Relaxed structures: W4FeNiB4

Biaxial strain was applied to W4FeNiB4 in the (100) plane. Positive strain is tensile. Indices refer to the conventional cell of the ordered crystal (C2/m). The atoms and the rest of the lattice relaxed, so that the only stress is the imposed one.

W4FeNiB4 (C2/m), -3% biaxial strain in the (100) plane, relaxed in PBEsol (VASP):
{"group": "C2/m", "cell": {"a": 8.536, "b": 3.07, "c": 8.14, "beta": 113.34}, "sites": [["B", "4i", 0.1478, 0, 0.6459], ["B", "4i", 0.152, 0.5, 0.1475], ["Fe", "2d", 0, 0.5, 0.5], ["Ni", "2a", 0, 0, 0], ["W", "4i", 0.1493, 0.5, 0.8497], ["W", "4i", 0.1505, 0, 0.3532]]}

W4FeNiB4 (C2/m), -1.5% biaxial strain in the (100) plane, relaxed in PBEsol (VASP):
{"group": "C2/m", "cell": {"a": 8.462, "b": 3.118, "c": 8.266, "beta": 113.9}, "sites": [["B", "4i", 0.1468, 0, 0.646], ["B", "4i", 0.1506, 0.5, 0.1482], ["Fe", "2d", 0, 0.5, 0.5], ["Ni", "2a", 0, 0, 0], ["W", "4i", 0.1495, 0.5, 0.8494], ["W", "4i", 0.15, 0, 0.3531]]}

W4FeNiB4 (C2/m), +1.5% biaxial strain in the (100) plane, relaxed in PBEsol (VASP):
{"group": "C2/m", "cell": {"a": 8.349, "b": 3.213, "c": 8.518, "beta": 114.95}, "sites": [["B", "4i", 0.1448, 0, 0.6461], ["B", "4i", 0.1483, 0.5, 0.1495], ["Fe", "2d", 0, 0.5, 0.5], ["Ni", "2a", 0, 0, 0], ["W", "4i", 0.1495, 0.5, 0.8484], ["W", "4i", 0.1496, 0, 0.3528]]}

W4FeNiB4 (C2/m), +3% biaxial strain in the (100) plane, relaxed in PBEsol (VASP):
{"group": "C2/m", "cell": {"a": 8.303, "b": 3.26, "c": 8.644, "beta": 115.44}, "sites": [["B", "4i", 0.1438, 0, 0.6462], ["B", "4i", 0.1474, 0.5, 0.1502], ["Fe", "2d", 0, 0.5, 0.5], ["Ni", "2a", 0, 0, 0], ["W", "4i", 0.1492, 0.5, 0.8477], ["W", "4i", 0.1495, 0, 0.3524]]}

W4FeNiB4 (C2/m), +3% biaxial strain in the (100) plane, other dimensions held, relaxed in PBEsol (VASP):
{"group": "C2/m", "cell": {"a": 8.444, "b": 3.26, "c": 8.644, "beta": 115.08}, "sites": [["B", "4i", 0.1445, 0, 0.6461], ["B", "4i", 0.1488, 0.5, 0.1503], ["Fe", "2d", 0, 0.5, 0.5], ["Ni", "2a", 0, 0, 0], ["W", "4i", 0.1497, 0.5, 0.8475], ["W", "4i", 0.1499, 0, 0.3527]]}
